Relaxed structures: GaAlAs2

In GaAlAs2, one Al atom in 8 (site 2 of 2) was replaced by Be or Mg. All runs used one cell of 32 atoms, in which the atoms and the lattice relaxed.

GaAlAs2 (R3m), relaxed in PBE (GPAW):
{"group": "R3m", "cell": {"a": 4.069, "c": 39.806}, "sites": [["Al", "3a", 0, 0, 0.0002], ["Al", "3a", 0, 0, 0.7499], ["As", "3a", 0, 0, 0.1875], ["As", "3a", 0, 0, 0.437], ["As", "3a", 0, 0, 0.6875], ["As", "3a", 0, 0, 0.9379], ["Ga", "3a", 0, 0, 0.2501], ["Ga", "3a", 0, 0, 0.4998]]}

Be substituting for Al (site 2 of 2) in GaAlAs2 (R3m), 1 in 8, relaxed in PBE (GPAW):
{"group": "R3m", "cell": {"a": 8.078, "c": 39.701}, "sites": [["Al", "3a", 0, 0, 0.0008], ["Al", "9b", 0.0054, 0.5027, 0.7506], ["Al", "9b", 0.1699, 0.3398, 0.3347], ["As", "3a", 0, 0, 0.187], ["As", "3a", 0, 0, 0.4368], ["As", "3a", 0, 0, 0.6919], ["As", "3a", 0, 0, 0.9383], ["As", "9b", 0.0189, 0.5094, 0.4355], ["As", "9b", 0.167, 0.334, 0.272], ["As", "9b", 0.167, 0.3341, 0.0213], ["As", "9b", 0.1672, 0.3345, 0.5208], ["Be", "3a", 0, 0, 0.7499], ["Ga", "3a", 0, 0, 0.2499], ["Ga", "3a", 0, 0, 0.4991], ["Ga", "9b", 0.0003, 0.5002, 0.2498], ["Ga", "9b", 0.0005, 0.5002, 0.4976]]}

Mg substituting for Al (site 2 of 2) in GaAlAs2 (R3m), 1 in 8, relaxed in PBE (GPAW):
{"group": "R3m", "cell": {"a": 8.147, "c": 40.08}, "sites": [["Al", "3a", 0, 0, 0.5007], ["Al", "9b", 0.0031, 0.5015, 0.2504], ["Al", "9b", 0.167, 0.334, 0.8331], ["As", "3a", 0, 0, 0.1844], ["As", "3a", 0, 0, 0.4383], ["As", "3a", 0, 0, 0.6884], ["As", "3a", 0, 0, 0.937], ["As", "9b", 0.0018, 0.5009, 0.4377], ["As", "9b", 0.1668, 0.3336, 0.0211], ["As", "9b", 0.167, 0.3341, 0.5211], ["As", "9b", 0.1704, 0.3407, 0.2715], ["Ga", "3a", 0, 0, 0.7499], ["Ga", "3a", 0, 0, 0.9994], ["Ga", "9b", 0, 0.5, 0.7501], ["Ga", "9b", 0.1679, 0.3357, 0.3328], ["Mg", "3a", 0, 0, 0.2484]]}
